Relaxed structures: SOCl2

In SOCl2 at 1 GPa, every Cl atom was replaced by F, Br or I. Each began in the structure of SOCl2, and the atoms and the lattice relaxed at 1 GPa within its symmetry.

SOCl2 (P21/c), at 1 GPa, relaxed in rev-vdW-DF2 (Quantum ESPRESSO):
{"group": "P2_1/c", "cell": {"a": 8.528, "b": 5.643, "c": 7.267, "beta": 99.79}, "sites": [["Cl", "4e", 0.2585, 0.7419, 0.9188], ["Cl", "4e", 0.3797, 0.216, 0.2352], ["O", "4e", 0.0848, 0.2052, 0.387], ["S", "4e", 0.1606, 0.057, 0.262]]}

SOF2 (P21/c), at 1 GPa, relaxed in rev-vdW-DF2 (Quantum ESPRESSO):
{"group": "P2_1/c", "cell": {"a": 7.765, "b": 4.845, "c": 6.678, "beta": 103.63}, "sites": [["F", "4e", 0.3068, 0.723, 0.9003], ["F", "4e", 0.3835, 0.2007, 0.2657], ["O", "4e", 0.103, 0.1686, 0.371], ["S", "4e", 0.2034, 0.0209, 0.2482]]}

SOBr2 (P21/c), at 1 GPa, relaxed in rev-vdW-DF2 (Quantum ESPRESSO):
{"group": "P2_1/c", "cell": {"a": 8.745, "b": 5.892, "c": 7.599, "beta": 98.92}, "sites": [["Br", "4e", 0.2543, 0.7399, 0.4244], ["Br", "4e", 0.379, 0.2051, 0.2103], ["O", "4e", 0.0831, 0.2027, 0.3912], ["S", "4e", 0.1478, 0.0535, 0.2665]]}

SOBr2 (P21/c), at 1 GPa, relaxed in r2SCAN+D3(BJ) (VASP):
{"group": "P2_1/c", "cell": {"a": 8.748, "b": 5.89, "c": 7.592, "beta": 99.57}, "sites": [["Br", "4e", 0.2505, 0.745, 0.42], ["Br", "4e", 0.3779, 0.2063, 0.2164], ["O", "4e", 0.0857, 0.203, 0.388], ["S", "4e", 0.1491, 0.0568, 0.2651]]}

SOI2 (P21/c), at 1 GPa, relaxed in rev-vdW-DF2 (Quantum ESPRESSO):
{"group": "P2_1/c", "cell": {"a": 9.022, "b": 6.244, "c": 8.041, "beta": 98.15}, "sites": [["I", "4e", 0.2513, 0.7254, 0.4345], ["I", "4e", 0.3774, 0.1974, 0.185], ["O", "4e", 0.0766, 0.2001, 0.3948], ["S", "4e", 0.1307, 0.0528, 0.2717]]}

SOI2 (P21/c), at 1 GPa, relaxed in r2SCAN+D3(BJ) (VASP):
{"group": "P2_1/c", "cell": {"a": 9.063, "b": 6.255, "c": 8.081, "beta": 98.5}, "sites": [["I", "4e", 0.2483, 0.7315, 0.4299], ["I", "4e", 0.3748, 0.1968, 0.1875], ["O", "4e", 0.0793, 0.1994, 0.3879], ["S", "4e", 0.1332, 0.0537, 0.269]]}
